Crystal record: Ca4Te3Se (Pm-3m)

This crystal was built from CaSe (Fm-3m) by replacing 75% of the Se by Te in an ordered pattern.

Method
VASP relaxed the cell in PBEsol, with PBE PAW potentials (Ca_sv, Se, Te), a 450 eV cutoff, Gaussian smearing of 0.02 eV. That geometry also served for the hybrid HSE06@PBE (GPAW) and r2SCAN (GPAW). A copy was also relaxed with the machine-learned potential PET-OMat-S.

Computing times, on virtual CPUs of a shared server
Method | k-points | One run
PBEsol (VASP) | 5×5×5 | not given
r2SCAN (GPAW) | 5×5×5 | 6.4 min on 2 CPUs
HSE06@PBE (GPAW) | 3×3×3 | 86 s on 2 CPUs
PET-OMat-S | n/a | under 1 s on 1 CPU
One run is the wall time to compute the 8-atom cell from scratch, at fixed geometry with those k-points, plus any analysis of its bands, orbitals and charges, which differs between methods.

Spin-orbit coupling is left out of the properties listed below, though the crystal holds Te.

Structure
The crystal is cubic (Pm-3m). Its primitive cell in extended XYZ format, in Å:
8
Lattice="-6.2065 0 0 0 0 6.2065 0 6.2065 0" pbc="T T T"
Ca 0 0 0
Ca 0 3.103 3.103
Ca -3.103 3.103 0
Ca -3.103 0 3.103
Te -3.103 3.103 3.103
Te -3.103 0 0
Te 0 0 3.103
Se 0 3.103 0

Properties
Property | Method and value
Band gap (eV) | PBEsol gives 1.45, HSE06@PBE gives 2.47, r2SCAN gives 1.98
Formation energy (eV/atom) | PBEsol gives −1.720, PET-OMat-S gives −1.717
Volume per atom (Å³) | PBEsol gives 29.89, PET-OMat-S gives 31.32
Mean static permittivity | PBEsol gives 14.5
Bulk modulus (GPa) | PBEsol gives 43, PET-OMat-S gives 37
Harmonic-mean electron mass (m_e) | PBEsol gives 0.335, r2SCAN gives 0.355

In PBEsol the gap is direct in this ordered cell; the valence edge is mainly Te p and Se p; the conduction edge is mainly Ca d.

Stability
At 0 K, PBEsol finds no imaginary vibration at the zone centre. Its PBEsol energy of mixing from CaSe and CaTe in the Fm-3m structure is +32 meV/atom.